Relaxed structures: Mg6ZnO7

The amount of N in Mg6ZnO7 was varied, by putting it in place of one O atom (site 3 of 4) in cells of 42 and 14 atoms. In each cell the atoms and the lattice relaxed.

Mg6ZnO7 (R-3m), relaxed in revTPSS (VASP):
{"group": "R-3m", "cell": {"a": 2.995, "c": 51.322}, "sites": [["Mg", "6c", 0, 0, 0.0712], ["Mg", "6c", 0, 0, 0.2146], ["Mg", "6c", 0, 0, 0.3571], ["O", "3a", 0, 0, 0], ["O", "6c", 0, 0, 0.1419], ["O", "6c", 0, 0, 0.2858], ["O", "6c", 0, 0, 0.4283], ["Zn", "3b", 0, 0, 0.5]]}

N substituting for O (site 3 of 4) in Mg6ZnO7 (R-3m), 4.76% N, spin-polarized, relaxed in PBE (VASP):
42
Lattice="4.525 2.6125 -0.0013 -4.5234 2.6098 0.0007 -1.5122 -0.8731 17.3097" pbc="T T T"
Mg -1.5 0.872 1.189
Mg 1.514 0.876 1.189
Mg 0.002 3.482 1.192
N -3.016 1.74 2.464
O 0.003 1.736 2.463
O 3.013 1.746 2.463
Mg -0.009 -0.003 3.738
Mg -1.509 2.61 3.734
Mg 1.502 2.605 3.737
O -1.502 0.86 4.966
O 1.503 0.881 4.965
O -0.016 3.471 4.965
Mg -3.02 1.737 6.184
Mg -0.005 1.738 6.193
Mg 3.011 1.738 6.192
O -4.526 2.606 7.386
O -1.514 2.607 7.385
O 1.504 2.611 7.384
Zn -1.513 0.868 8.67
Zn -3.019 3.477 8.67
Zn -0.002 3.48 8.67
O -3.018 1.738 9.956
O -0.002 1.739 9.954
O 3.014 1.74 9.953
Mg -0.002 -0.001 11.149
Mg -1.509 2.609 11.149
Mg 1.507 2.61 11.148
O -1.509 0.869 12.375
O 1.507 0.87 12.375
O -0.001 3.481 12.374
Mg -3.017 1.739 13.599
Mg 0 1.741 13.599
Mg -1.507 4.351 13.599
O -4.524 2.608 14.824
O -1.506 2.611 14.823
O 1.507 2.612 14.822
Mg -1.508 0.87 16.045
Mg 1.509 0.871 16.044
Mg 0.001 3.481 16.053
O -1.519 -0.864 17.271
O -3.003 1.747 17.271
O 0.001 1.728 17.27

N substituting for O (site 3 of 4) in Mg6ZnO7 (R-3m), 14.3% N, spin-polarized, relaxed in PBE (VASP):
14
Lattice="-1.5057 -2.6079 0 3.0113 0 0 0 1.7386 17.5372" pbc="T T T"
Mg 0 -1.739 1.116
N 1.506 -0.869 2.496
Mg 0 0 3.876
O 0 -1.739 5.108
Mg 1.506 -0.869 6.333
O 0 0 7.529
Zn 1.506 0.869 8.815
O 1.506 -0.869 10.101
Mg 0 0 11.296
O 1.506 0.869 12.522
Mg 1.506 -0.869 13.747
O 0 0 14.972
Mg 1.506 0.869 16.198
O 1.506 -0.869 17.42

N substituting for O (site 3 of 4) in Mg6ZnO7 (R-3m), 14.3% N, spin-polarized, relaxed in revTPSS (VASP):
14
Lattice="-1.4972 -2.5932 0 2.9943 0 0 0 1.7288 17.4357" pbc="T T T"
Mg 0 -1.729 1.107
N 1.497 -0.864 2.484
Mg 0 0 3.862
O 0 -1.729 5.087
Mg 1.497 -0.864 6.305
O 0 0 7.494
Zn 1.497 0.864 8.764
O 1.497 -0.864 10.035
Mg 0 0 11.224
O 1.497 0.864 12.444
Mg 1.497 -0.864 13.663
O 0 0 14.881
Mg 1.497 0.864 16.1
O 1.497 -0.864 17.317
